Relaxed structures: PtNiPb2O6

In PtNiPb2O6, one Pb atom in 6 (site 2 of 2) was replaced by V or Fe. All runs used one cell of 30 atoms, in which the atoms and the lattice relaxed.

PtNiPb2O6 (R3), spin-polarized, not the ground state, relaxed in HSE06:
{"group": "R3", "cell": {"a": 5.518, "c": 14.266}, "sites": [["Ni", "3a", 0, 0, 0.7826], ["O", "9b", 0.0099, 0.4304, 0.5555], ["O", "9b", 0.0125, 0.628, 0.0444], ["Pb", "3a", 0, 0, 0.5227], ["Pb", "3a", 0, 0, 0.9964], ["Pt", "3a", 0, 0, 0.2954]]}

PtNiPb2O6 (R3), spin-polarized, not the ground state, relaxed in HSE12:
{"group": "R3", "cell": {"a": 5.499, "c": 14.258}, "sites": [["Ni", "3a", 0, 0, 0.7828], ["O", "9b", 0.0101, 0.4308, 0.5557], ["O", "9b", 0.012, 0.6293, 0.0441], ["Pb", "3a", 0, 0, 0.5227], ["Pb", "3a", 0, 0, 0.9962], ["Pt", "3a", 0, 0, 0.2956]]}

V substituting for Pb (site 2 of 2) in PtNiPb2O6 (R3), 1 in 6, spin-polarized, not the ground state, relaxed in r2SCAN:
30
Lattice="-5.5176 0 0 2.7588 -4.7784 0 0 0 13.6942" pbc="T T T"
O -1.618 -2.784 0.449
O -4.361 -1.985 0.449
O -2.297 -0.01 0.449
Pb 0 0 0.42
Ni 0 -3.186 1.61
Pb -2.759 -1.593 2.559
O -1.182 -4.292 2.852
O 1.549 -3.656 2.852
O -0.367 -1.609 2.852
Pt 0 0 3.969
Pb 0 -3.186 4.805
O -2.397 -3.357 5.378
O -4.468 -1.024 5.378
O -1.412 -0.397 5.378
Ni -2.759 -1.593 6.237
V 0 0 6.808
O -1.045 -4.677 7.473
O 1.814 -3.345 7.473
O -0.769 -1.535 7.473
Pt 0 -3.186 8.617
Pb -2.759 -1.593 9.414
O 0.947 -4.351 9.935
O -1.482 -3.423 9.935
O 0.536 -1.783 9.935
Ni 0 0 10.747
Pb 0 -3.186 11.817
O -3.303 -3.229 12.005
O -1.07 -1.246 12.005
O -3.903 -0.304 12.005
Pt -2.759 -1.593 13.036

V substituting for Pb (site 2 of 2) in PtNiPb2O6 (R3), 1 in 6, spin-polarized, not the ground state, relaxed in PBEsol:
30
Lattice="-5.4766 0 0 2.7383 -4.7429 0 0 0 13.7213" pbc="T T T"
Pb 0 0 0.261
O -1.639 -2.748 0.599
O -4.299 -1.95 0.599
O -2.278 -0.045 0.599
Ni 0 -3.162 1.649
Pb -2.738 -1.581 2.527
O -1.097 -4.305 2.906
O 1.538 -3.541 2.906
O -0.441 -1.64 2.906
Pt 0 0 3.96
Pb 0 -3.162 4.903
O -2.358 -3.33 5.368
O -4.443 -1.036 5.368
O -1.414 -0.377 5.368
Ni -2.738 -1.581 6.258
V 0 0 6.796
O -1.004 -4.682 7.427
O 1.818 -3.271 7.427
O -0.814 -1.532 7.427
Pt 0 -3.162 8.567
Pb -2.738 -1.581 9.381
O 1.003 -4.326 9.891
O -1.51 -3.449 9.891
O 0.506 -1.711 9.891
Ni 0 0 10.758
Pb 0 -3.162 11.755
O -3.202 -3.236 12.07
O -1.073 -1.155 12.07
O -3.94 -0.352 12.07
Pt -2.738 -1.581 13.102

V substituting for Pb (site 2 of 2) in PtNiPb2O6 (R3), 1 in 6, spin-polarized, not the ground state, relaxed in HSE06:
30
Lattice="-5.542 0 0 2.771 -4.7995 0 0 0 13.8921" pbc="T T T"
O -1.73 -2.805 0.519
O -4.335 -1.899 0.519
O -2.248 -0.096 0.519
Pb 0 0 0.612
Ni 0 -3.2 1.588
Pb -2.771 -1.6 2.556
O -1.25 -4.272 2.859
O 1.554 -3.746 2.859
O -0.304 -1.581 2.859
Pt 0 0 4.033
Pb 0 -3.2 4.701
O -2.488 -3.393 5.431
O -4.466 -0.948 5.431
O -1.359 -0.458 5.431
Ni -2.771 -1.6 5.808
V 0 0 6.979
O -1.233 -4.424 7.679
O 1.677 -3.655 7.679
O -0.444 -1.52 7.679
Pt 0 -3.2 8.841
Pb -2.771 -1.6 9.116
O 0.771 -4.494 10.131
O -1.506 -3.22 10.131
O 0.735 -1.885 10.131
Ni 0 0 11.051
Pb 0 -3.2 11.914
O -3.432 -3.26 12.274
O -1.003 -1.342 12.274
O -3.878 -0.197 12.274
Pt -2.771 -1.6 13.246

V substituting for Pb (site 2 of 2) in PtNiPb2O6 (R3), 1 in 6, spin-polarized, not the ground state, relaxed in HSE12:
30
Lattice="-5.5247 0 0 2.7623 -4.7845 0 0 0 13.8563" pbc="T T T"
O -1.73 -2.8 0.518
O -4.322 -1.886 0.518
O -2.234 -0.098 0.518
Pb 0 0 0.62
Ni 0 -3.19 1.585
Pb -2.762 -1.595 2.561
O -1.252 -4.256 2.851
O 1.55 -3.74 2.851
O -0.298 -1.572 2.851
Pt 0 0 4.023
Pb 0 -3.19 4.694
O -2.479 -3.382 5.419
O -4.452 -0.947 5.419
O -1.356 -0.456 5.419
Ni -2.762 -1.595 5.868
V 0 0 6.943
O -1.22 -4.421 7.644
O 1.677 -3.63 7.644
O -0.457 -1.517 7.644
Pt 0 -3.19 8.806
Pb -2.762 -1.595 9.116
O 0.773 -4.472 10.097
O -1.497 -3.218 10.097
O 0.724 -1.879 10.097
Ni 0 0 11.024
Pb 0 -3.19 11.873
O -3.432 -3.244 12.236
O -1 -1.35 12.236
O -3.856 -0.191 12.236
Pt -2.762 -1.595 13.213

Fe substituting for Pb (site 2 of 2) in PtNiPb2O6 (R3), 1 in 6, spin-polarized, not the ground state, relaxed in r2SCAN:
30
Lattice="-5.5157 0 0 2.7578 -4.7767 0 0 0 13.6982" pbc="T T T"
Pb 0 0 0.121
O -1.721 -2.839 0.624
O -4.356 -1.867 0.624
O -2.197 -0.071 0.624
Ni 0 -3.184 1.677
Pb -2.758 -1.592 2.627
O -1.137 -4.354 2.904
O 1.582 -3.584 2.904
O -0.445 -1.615 2.904
Pt 0 0 3.989
Pb 0 -3.184 4.916
O -2.367 -3.33 5.343
O -4.458 -1.062 5.343
O -1.448 -0.385 5.343
Ni -2.758 -1.592 6.192
Fe 0 0 6.786
O -3.739 -3.06 7.542
O -0.996 -1.708 7.542
O -3.538 -0.008 7.542
Pt 0 -3.184 8.546
Pb -2.758 -1.592 9.089
O 0.921 -4.514 9.755
O -1.611 -3.317 9.755
O 0.691 -1.723 9.755
Ni 0 0 10.688
Pb 0 -3.184 11.814
O -3.163 -3.266 12.106
O -1.106 -1.106 12.106
O -4.004 -0.405 12.106
Pt -2.758 -1.592 13.109

Fe substituting for Pb (site 2 of 2) in PtNiPb2O6 (R3), 1 in 6, spin-polarized, not the ground state, relaxed in PBEsol:
30
Lattice="-5.5083 0 0 2.7542 -4.7703 0 0 0 13.3867" pbc="T T T"
Pb 0 0 0.254
O -1.637 -2.759 0.565
O -4.325 -1.973 0.565
O -2.3 -0.038 0.565
Ni 0 -3.18 1.622
Pb -2.754 -1.59 2.529
O -1.103 -4.327 2.883
O 1.545 -3.562 2.883
O -0.442 -1.652 2.883
Pt 0 0 3.915
Pb 0 -3.18 4.805
O -2.287 -3.305 5.224
O -4.473 -1.137 5.224
O -1.503 -0.328 5.224
Ni -2.754 -1.59 6.107
Fe 0 0 6.733
O -3.727 -3.056 7.325
O -0.998 -1.7 7.325
O -3.537 -0.014 7.325
Pt 0 -3.18 8.324
Pb -2.754 -1.59 9.041
O 0.964 -4.428 9.567
O -1.563 -3.391 9.567
O 0.599 -1.721 9.567
Ni 0 0 10.438
Pb 0 -3.18 11.55
O -3.212 -3.252 11.731
O -1.086 -1.156 11.731
O -3.964 -0.362 11.731
Pt -2.754 -1.59 12.754

Fe substituting for Pb (site 2 of 2) in PtNiPb2O6 (R3), 1 in 6, spin-polarized, not the ground state, relaxed in HSE06:
30
Lattice="-5.4804 0 0 2.7402 -4.7462 0 0 0 13.9425" pbc="T T T"
Pb 0 0 0.017
O -1.764 -2.884 0.654
O -4.356 -1.776 0.654
O -2.101 -0.086 0.654
Ni 0 -3.164 1.731
Pb -2.74 -1.582 2.628
O -1.107 -4.39 2.984
O 1.615 -3.51 2.984
O -0.508 -1.592 2.984
Pt 0 0 4.088
Pb 0 -3.164 5.01
O -2.363 -3.328 5.45
O -4.441 -1.036 5.45
O -1.417 -0.382 5.45
Ni -2.74 -1.582 6.277
Fe 0 0 6.876
O -0.779 -4.745 7.7
O 1.759 -3.049 7.7
O -0.979 -1.699 7.7
Pt 0 -3.164 8.709
Pb -2.74 -1.582 9.163
O 0.888 -4.524 9.891
O -1.622 -3.253 9.891
O 0.734 -1.715 9.891
Ni 0 0 10.867
Pb 0 -3.164 11.966
O -3.137 -3.233 12.362
O -1.112 -1.1 12.362
O -3.972 -0.413 12.362
Pt -2.74 -1.582 13.387
